Relaxed structures: Co4Ni3Ag

One point defect at a time was put into Co4Ni3Ag: Co vacancy (site 1 of 3); Ni vacancy (next to 4 Ag, 4 Co and 4 Ni). The perfect cell has 32 atoms. Its lattice was held, and the atoms relaxed.

A neutral Co vacancy (site 1 of 3) in Co4Ni3Ag (P-4m2), 32-atom cell, spin-polarized, relaxed in r2SCAN:
{"group": "I-4m2", "cell": {"a": 7.245, "c": 13.979}, "sites": [["Ag", "8g", 0.249, 0.249, 0], ["Co", "2c", 0, 0.5, 0.25], ["Co", "4e", 0, 0, 0.2474], ["Co", "8h", 0.2468, 0.2532, 0.25], ["Co", "8i", 0, 0.2487, 0.1358], ["Co", "8i", 0, 0.2525, 0.6385], ["Ni", "2a", 0, 0, 0], ["Ni", "2b", 0, 0, 0.5], ["Ni", "4f", 0, 0.5, 0.5015], ["Ni", "8i", 0, 0.247, 0.3676], ["Ni", "8i", 0, 0.2647, 0.8625]]}

A neutral Co vacancy (site 1 of 3) in Co4Ni3Ag (P-4m2), 32-atom cell, spin-polarized, relaxed in PBEsol:
{"group": "I-4m2", "cell": {"a": 7.127, "c": 14.084}, "sites": [["Ag", "8g", 0.2493, 0.2493, 0], ["Co", "2c", 0, 0.5, 0.25], ["Co", "4e", 0, 0, 0.2492], ["Co", "8h", 0.2475, 0.2525, 0.25], ["Co", "8i", 0, 0.248, 0.1351], ["Co", "8i", 0, 0.2546, 0.638], ["Ni", "2a", 0, 0, 0], ["Ni", "2b", 0, 0, 0.5], ["Ni", "4f", 0, 0.5, 0.5026], ["Ni", "8i", 0, 0.2495, 0.3678], ["Ni", "8i", 0, 0.26, 0.8632]]}

A neutral Ni vacancy (next to 4 Ag, 4 Co and 4 Ni) in Co4Ni3Ag (P-4m2), 32-atom cell, spin-polarized, relaxed in r2SCAN:
{"group": "I-4m2", "cell": {"a": 7.245, "c": 13.979}, "sites": [["Ag", "8g", 0.2381, 0.2381, 0.5], ["Co", "2c", 0, 0.5, 0.25], ["Co", "2d", 0, 0.5, 0.75], ["Co", "4e", 0, 0, 0.2498], ["Co", "8h", 0.2497, 0.2503, 0.75], ["Co", "8i", 0, 0.2488, 0.1336], ["Co", "8i", 0, 0.2523, 0.6397], ["Ni", "2a", 0, 0, 0], ["Ni", "4f", 0, 0.5, 0.001], ["Ni", "8i", 0, 0.2493, 0.8711], ["Ni", "8i", 0, 0.253, 0.3644]]}

A neutral Ni vacancy (next to 4 Ag, 4 Co and 4 Ni) in Co4Ni3Ag (P-4m2), 32-atom cell, spin-polarized, relaxed in PBEsol:
{"group": "I-4m2", "cell": {"a": 7.127, "c": 14.084}, "sites": [["Ag", "8g", 0.2369, 0.2369, 0.5], ["Co", "2c", 0, 0.5, 0.25], ["Co", "2d", 0, 0.5, 0.75], ["Co", "4e", 0, 0, 0.2493], ["Co", "8h", 0.2497, 0.2503, 0.25], ["Co", "8i", 0, 0.2509, 0.1326], ["Co", "8i", 0, 0.2537, 0.6382], ["Ni", "2a", 0, 0, 0], ["Ni", "4f", 0, 0.5, 0.5001], ["Ni", "8i", 0, 0.2489, 0.8698], ["Ni", "8i", 0, 0.2515, 0.3642]]}
